Relaxed structures: Ge2ZrF8

Sheets with different numbers of (001) layers were taken from layered Ge2ZrF8, stacked as in the bulk. Indices refer to the conventional cell of the ordered crystal (C2/m). Each sheet stands free in vacuum, and its atoms and in-plane lattice relaxed.

Ge2ZrF8 (C2/m), relaxed in rVV10 (our DFT code):
{"group": "C2/m", "cell": {"a": 9.682, "b": 7.411, "c": 5.014, "beta": 106.96}, "sites": [["F", "4i", 0.1027, 0.5, 0.8856], ["F", "4i", 0.1298, 0, 0.7439], ["F", "8j", 0.1275, 0.1955, 0.2338], ["Ge", "4i", 0.1484, 0.5, 0.2852], ["Zr", "2a", 0, 0, 0]]}

Ge2ZrF8 (C2/m), relaxed in vdW-DF2 (SIESTA) (doubtful: it relaxed to a cell whose proportions differ from the given one's by over 8%):
{"group": "C2/m", "cell": {"a": 9.971, "b": 7.537, "c": 4.982, "beta": 107.22}, "sites": [["F", "4i", 0.095, 0.5, 0.8628], ["F", "4i", 0.129, 0, 0.7466], ["F", "8j", 0.1263, 0.1936, 0.2403], ["Ge", "4i", 0.1475, 0.5, 0.2883], ["Zr", "2a", 0, 0, 0]]}

A sheet of Ge2ZrF8 (C2/m), 1 layer, relaxed in r2SCAN+rVV10 (our DFT code):
11
Lattice="5.8161 0.102 0 -1.4203 5.6409 0 0 0 15.736" pbc="T T F"
Ge 1.468 3.43 6.462
F -0.202 4.709 6.528
F 0.165 1.691 6.793
F 2.806 5.142 6.793
F 3.115 2.169 7.454
Zr 0 0 7.868
F 1.28 3.574 8.282
F 1.59 0.601 8.943
F 4.231 4.052 8.943
F 4.598 1.034 9.208
Ge 2.928 2.313 9.274

A sheet of Ge2ZrF8 (C2/m), 1 layer, relaxed in rVV10 (our DFT code):
11
Lattice="5.989 0.0506 0 -1.515 5.7944 0 0 0 15.736" pbc="T T F"
Ge 1.478 3.503 6.489
F -0.257 4.832 6.566
F 0.183 1.691 6.749
F 2.889 5.226 6.749
F 3.156 2.219 7.359
Zr 0 0 7.868
F 1.318 3.626 8.377
F 1.585 0.619 8.987
F 4.291 4.154 8.987
F 4.731 1.013 9.17
Ge 2.996 2.342 9.247

A sheet of Ge2ZrF8 (C2/m), 1 layer, relaxed in vdW-DF2 (SIESTA):
11
Lattice="6.0422 0.0709 0 -1.5093 5.8511 0 0 0 15.736" pbc="T T F"
Ge 1.515 3.536 6.465
F -0.27 4.902 6.514
F 0.161 1.715 6.742
F 2.919 5.318 6.742
F 3.195 2.25 7.314
Zr 0 0 7.868
F 1.338 3.672 8.422
F 1.614 0.604 8.994
F 4.372 4.206 8.994
F 4.802 1.02 9.222
Ge 3.017 2.386 9.271

A sheet of Ge2ZrF8 (C2/m), 2 layers, relaxed in r2SCAN+rVV10 (our DFT code):
22
Lattice="5.8405 0.096 0 -1.4324 5.6629 0 0 0 20.5341" pbc="T T F"
Ge 1.471 3.441 6.405
F -0.28 4.781 6.402
F 0.142 1.721 6.742
F 2.784 5.172 6.742
F 3.042 2.238 7.366
Zr 5.835 0.1 7.77
F 1.192 3.655 8.189
F 1.557 0.604 8.896
F 4.231 4.098 8.896
F 4.555 1.08 9.074
Ge 2.949 2.309 9.227
Ge 0.363 4.289 11.307
F -1.243 5.518 11.46
F 3.187 0.331 11.638
F 4.921 2.596 11.638
F 2.12 2.944 12.345
Zr 4.75 0.931 12.764
F 0.27 4.36 13.168
F 0.528 1.426 13.792
F 3.17 4.877 13.792
F 3.591 1.818 14.132
Ge 1.841 3.157 14.129

A sheet of Ge2ZrF8 (C2/m), 2 layers, relaxed in rVV10 (our DFT code):
22
Lattice="6.046 0.0265 0 -1.5532 5.8432 0 0 0 20.5341" pbc="T T F"
Ge 1.51 3.498 6.512
F -0.295 4.88 6.525
F 0.204 1.691 6.735
F 2.914 5.231 6.735
F 3.136 2.254 7.334
Zr -1.531 5.826 7.816
F 1.289 3.667 8.381
F 1.592 0.586 8.979
F 4.343 4.179 8.979
F 4.757 1.013 9.065
Ge 3.08 2.297 9.267
Ge 0.267 4.45 11.267
F -1.41 5.734 11.469
F 3.308 0.317 11.555
F 5.05 2.593 11.555
F 2.058 3.079 12.153
Zr 4.878 0.921 12.718
F 0.211 4.492 13.2
F 0.434 1.515 13.799
F 3.143 5.055 13.799
F 3.642 1.866 14.009
Ge 1.837 3.248 14.023

A sheet of Ge2ZrF8 (C2/m), 2 layers, relaxed in vdW-DF2 (SIESTA):
22
Lattice="6.1523 0.0177 0 -1.5894 5.9435 0 0 0 20.5341" pbc="T T F"
Ge 1.532 3.555 6.519
F -0.326 4.976 6.513
F 0.182 1.718 6.711
F 2.952 5.337 6.711
F 3.179 2.294 7.28
Zr -1.58 5.936 7.807
F 1.324 3.714 8.471
F 1.605 0.583 8.986
F 4.419 4.259 8.986
F 4.861 1.006 9.083
Ge 3.124 2.335 9.295
Ge 0.271 4.519 11.239
F 3.38 0.327 11.548
F 5.13 2.613 11.548
F -1.465 5.848 11.451
F 2.072 3.141 12.063
Zr 4.976 0.918 12.728
F 0.217 4.561 13.254
F 0.444 1.518 13.823
F 3.214 5.136 13.823
F 3.722 1.878 14.021
Ge 1.864 3.3 14.015

A sheet of Ge2ZrF8 (C2/m), 3 layers, relaxed in r2SCAN+rVV10 (our DFT code):
33
Lattice="5.8509 0.0891 0 -1.4418 5.6711 0 0 0 25.3322" pbc="T T F"
Ge 1.384 3.508 6.323
F -0.361 4.844 6.322
F 0.064 1.778 6.658
F 2.71 5.234 6.658
F 2.968 2.295 7.282
Zr 5.77 0.151 7.69
F 1.114 3.715 8.108
F 1.486 0.664 8.808
F 4.156 4.153 8.808
F 4.488 1.133 8.991
Ge 2.88 2.363 9.138
Ge 0.344 4.305 11.248
F -1.319 5.577 11.334
F 3.161 0.35 11.581
F 4.896 2.618 11.581
F 2.04 3.006 12.261
Zr 4.752 0.931 12.666
F 0.171 4.437 13.071
F 0.492 1.422 13.751
F 3.165 4.914 13.751
F 3.529 1.866 13.999
Ge 1.867 3.139 14.084
Ge -0.67 5.08 16.194
F 5.016 0.728 16.341
F 2.167 1.108 16.525
F 3.905 3.38 16.525
F 1.097 3.728 17.224
Zr 3.734 1.71 17.643
F -0.758 5.148 18.05
F -0.499 2.209 18.674
F 2.147 5.665 18.674
F 2.572 2.599 19.01
Ge 0.826 3.935 19.009

A sheet of Ge2ZrF8 (C2/m), 3 layers, relaxed in rVV10 (our DFT code):
33
Lattice="6.061 0.0181 0 -1.5652 5.8554 0 0 0 25.3322" pbc="T T F"
Ge 1.508 3.503 6.5
F -0.293 4.882 6.523
F 0.214 1.684 6.721
F 2.926 5.227 6.721
F 3.145 2.25 7.313
Zr -1.535 5.833 7.807
F 1.3 3.662 8.373
F 1.603 0.585 8.961
F 4.774 1.003 9.046
F 4.35 4.173 8.961
Ge 3.09 2.292 9.241
Ge 0.303 4.426 11.283
F -1.432 5.753 11.42
F 3.325 0.297 11.539
F 5.078 2.587 11.539
F 2.022 3.109 12.132
Zr 4.911 0.898 12.666
F 0.174 4.524 13.2
F 0.437 1.481 13.793
F 3.18 5.065 13.793
F 3.628 1.88 13.912
Ge 1.894 3.208 14.049
Ge -0.894 5.341 16.091
F 5.049 0.793 16.286
F 2.159 1.193 16.371
F 3.908 3.478 16.371
F 0.896 3.971 16.959
Zr 3.732 1.801 17.525
F -0.948 5.383 18.019
F 3.548 0.094 18.611
F 5.331 2.424 18.611
F 2.49 2.752 18.809
Ge 0.688 4.131 18.832

A sheet of Ge2ZrF8 (C2/m), 3 layers, relaxed in vdW-DF2 (SIESTA):
33
Lattice="6.1865 -0.0025 0 -1.6179 5.9712 0 0 0 25.3322" pbc="T T F"
Ge 1.499 3.586 6.532
F -0.36 5.008 6.533
F 0.173 1.728 6.714
F 2.946 5.351 6.714
F 3.158 2.316 7.268
Zr 6.181 0.002 7.815
F 1.31 3.73 8.491
F 1.593 0.6 8.986
F 4.406 4.274 8.986
F 4.866 1.009 9.069
Ge 3.118 2.346 9.278
Ge 0.296 4.506 11.272
F -1.499 5.88 11.422
F 3.401 0.302 11.523
F 5.165 2.606 11.523
F 2.027 3.181 12.039
Zr 5.01 0.898 12.666
F 0.188 4.589 13.293
F 0.432 1.496 13.81
F 3.237 5.161 13.81
F 3.715 1.889 13.91
Ge 1.919 3.264 14.06
Ge -0.902 5.424 16.054
F 5.155 0.787 16.263
F 2.241 1.199 16.346
F 3.997 3.493 16.346
F 0.906 4.04 16.842
Zr 3.839 1.794 17.517
F -0.942 5.454 18.064
F 3.661 0.07 18.618
F 5.457 2.416 18.618
F 2.576 2.761 18.799
Ge 0.717 4.184 18.8
